Relaxed structures: CaCd2

In CaCd2, one Ca atom in 12 was replaced by Na or W. All runs used one cell of 36 atoms, in which the atoms and the lattice relaxed.

CaCd2 (P63/mmc), relaxed in r2SCAN:
{"group": "P6_3/mmc", "cell": {"a": 5.997, "c": 9.589}, "sites": [["Ca", "4f", "1/3", "2/3", 0.0603], ["Cd", "2a", 0, 0, 0], ["Cd", "6h", 0.1698, 0.3396, 0.75]]}

CaCd2 (P63/mmc), relaxed in HSE06:
{"group": "P6_3/mmc", "cell": {"a": 6.059, "c": 9.679}, "sites": [["Ca", "4f", "1/3", "2/3", 0.0605], ["Cd", "2a", 0, 0, 0], ["Cd", "6h", 0.1697, 0.3394, 0.75]]}

Na substituting for Ca in CaCd2 (P63/mmc), 1 in 12, relaxed in r2SCAN:
{"group": "R3", "cell": {"a": 10.376, "c": 28.783}, "sites": [["Ca", "3a", 0, 0, 0.1865], ["Ca", "3a", 0, 0, 0.3136], ["Ca", "3a", 0, 0, 0.52], ["Ca", "3a", 0, 0, 0.6471], ["Ca", "3a", 0, 0, 0.8558], ["Ca", "9b", 0.0002, 0.3269, 0.0194], ["Ca", "9b", 0.0012, 0.3338, 0.4797], ["Cd", "9b", 0.0004, 0.6657, 0.1668], ["Cd", "9b", 0.0013, 0.8371, 0.7501], ["Cd", "9b", 0.0017, 0.4987, 0.2502], ["Cd", "9b", 0.0026, 0.6689, 0.3333], ["Cd", "9b", 0.1611, 0.3334, 0.2499], ["Cd", "9b", 0.1632, 0.1629, 0.0837], ["Cd", "9b", 0.1642, 0.1634, 0.4164], ["Cd", "9b", 0.166, 0.3353, 0.9165], ["Na", "3a", 0, 0, 0.9791]]}

Na substituting for Ca in CaCd2 (P63/mmc), 1 in 12, relaxed in PBEsol:
{"group": "R3", "cell": {"a": 10.264, "c": 28.458}, "sites": [["Ca", "3a", 0, 0, 0.0197], ["Ca", "3a", 0, 0, 0.1469], ["Ca", "3a", 0, 0, 0.4778], ["Ca", "3a", 0, 0, 0.6861], ["Ca", "3a", 0, 0, 0.8134], ["Ca", "9b", 0.0004, 0.3344, 0.1869], ["Ca", "9b", 0.0063, 0.3394, 0.9806], ["Cd", "9b", 0, 0.4949, 0.4168], ["Cd", "9b", 0.0002, 0.6643, 0.3334], ["Cd", "9b", 0.0003, 0.8369, 0.2496], ["Cd", "9b", 0.0009, 0.8366, 0.9169], ["Cd", "9b", 0.0014, 0.6677, 0.4999], ["Cd", "9b", 0.002, 0.4993, 0.7502], ["Cd", "9b", 0.1642, 0.1629, 0.5832], ["Cd", "9b", 0.1653, 0.3351, 0.4165], ["Na", "3a", 0, 0, 0.3544]]}

Na substituting for Ca in CaCd2 (P63/mmc), 1 in 12, relaxed in HSE06:
{"group": "R3", "cell": {"a": 10.483, "c": 29.061}, "sites": [["Ca", "3a", 0, 0, 0.1865], ["Ca", "3a", 0, 0, 0.3135], ["Ca", "3a", 0, 0, 0.5199], ["Ca", "3a", 0, 0, 0.6471], ["Ca", "3a", 0, 0, 0.856], ["Ca", "9b", 0.0002, 0.3269, 0.0194], ["Ca", "9b", 0.0012, 0.334, 0.4796], ["Cd", "9b", 0.0004, 0.6656, 0.1668], ["Cd", "9b", 0.0014, 0.8371, 0.7501], ["Cd", "9b", 0.0022, 0.4994, 0.2502], ["Cd", "9b", 0.0029, 0.6692, 0.3333], ["Cd", "9b", 0.1607, 0.3334, 0.2499], ["Cd", "9b", 0.1632, 0.1629, 0.0837], ["Cd", "9b", 0.1644, 0.1635, 0.4164], ["Cd", "9b", 0.1665, 0.3356, 0.9165], ["Na", "3a", 0, 0, 0.9791]]}

W substituting for Ca in CaCd2 (P63/mmc), 1 in 12, relaxed in r2SCAN:
{"group": "R3", "cell": {"a": 10.271, "c": 28.655}, "sites": [["Ca", "3a", 0, 0, 0.1903], ["Ca", "3a", 0, 0, 0.5201], ["Ca", "3a", 0, 0, 0.6473], ["Ca", "3a", 0, 0, 0.8558], ["Ca", "3a", 0, 0, 0.9819], ["Ca", "9b", 0.0008, 0.314, 0.3517], ["Ca", "9b", 0.0024, 0.334, 0.8128], ["Cd", "9b", 0.0001, 0.6656, 0.1665], ["Cd", "9b", 0.0002, 0.8398, 0.4144], ["Cd", "9b", 0.0007, 0.667, 0.3338], ["Cd", "9b", 0.0009, 0.8369, 0.0839], ["Cd", "9b", 0.009, 0.5021, 0.9179], ["Cd", "9b", 0.1626, 0.3344, 0.5834], ["Cd", "9b", 0.1633, 0.163, 0.7501], ["Cd", "9b", 0.1717, 0.348, 0.9199], ["W", "3a", 0, 0, 0.3008]]}

W substituting for Ca in CaCd2 (P63/mmc), 1 in 12, relaxed in PBEsol:
{"group": "R3", "cell": {"a": 10.163, "c": 28.291}, "sites": [["Ca", "3a", 0, 0, 0.0195], ["Ca", "3a", 0, 0, 0.1467], ["Ca", "3a", 0, 0, 0.4757], ["Ca", "3a", 0, 0, 0.685], ["Ca", "3a", 0, 0, 0.8111], ["Ca", "9b", 0.0007, 0.3357, 0.187], ["Ca", "9b", 0.0177, 0.3505, 0.9816], ["Cd", "9b", 0.001, 0.496, 0.4165], ["Cd", "9b", 0.0016, 0.6674, 0.8335], ["Cd", "9b", 0.0018, 0.6674, 0.9997], ["Cd", "9b", 0.0132, 0.5042, 0.0804], ["Cd", "9b", 0.1605, 0.1603, 0.2525], ["Cd", "9b", 0.1634, 0.1633, 0.9166], ["Cd", "9b", 0.1638, 0.1633, 0.5828], ["Cd", "9b", 0.1686, 0.342, 0.0821], ["W", "3a", 0, 0, 0.3638]]}

W substituting for Ca in CaCd2 (P63/mmc), 1 in 12, relaxed in HSE06:
{"group": "R3", "cell": {"a": 10.358, "c": 28.956}, "sites": [["Ca", "3a", 0, 0, 0.1868], ["Ca", "3a", 0, 0, 0.314], ["Ca", "3a", 0, 0, 0.5225], ["Ca", "3a", 0, 0, 0.6489], ["Ca", "3a", 0, 0, 0.8563], ["Ca", "9b", 0.0011, 0.3132, 0.0183], ["Ca", "9b", 0.0021, 0.334, 0.4793], ["Cd", "9b", 0.0001, 0.8398, 0.0808], ["Cd", "9b", 0.0003, 0.6654, 0.8331], ["Cd", "9b", 0.0005, 0.668, 0.334], ["Cd", "9b", 0.0008, 0.8367, 0.7507], ["Cd", "9b", 0.0105, 0.5028, 0.5848], ["Cd", "9b", 0.1632, 0.1632, 0.4168], ["Cd", "9b", 0.1633, 0.3347, 0.25], ["Cd", "9b", 0.1738, 0.3515, 0.5873], ["W", "3a", 0, 0, 0.9659]]}
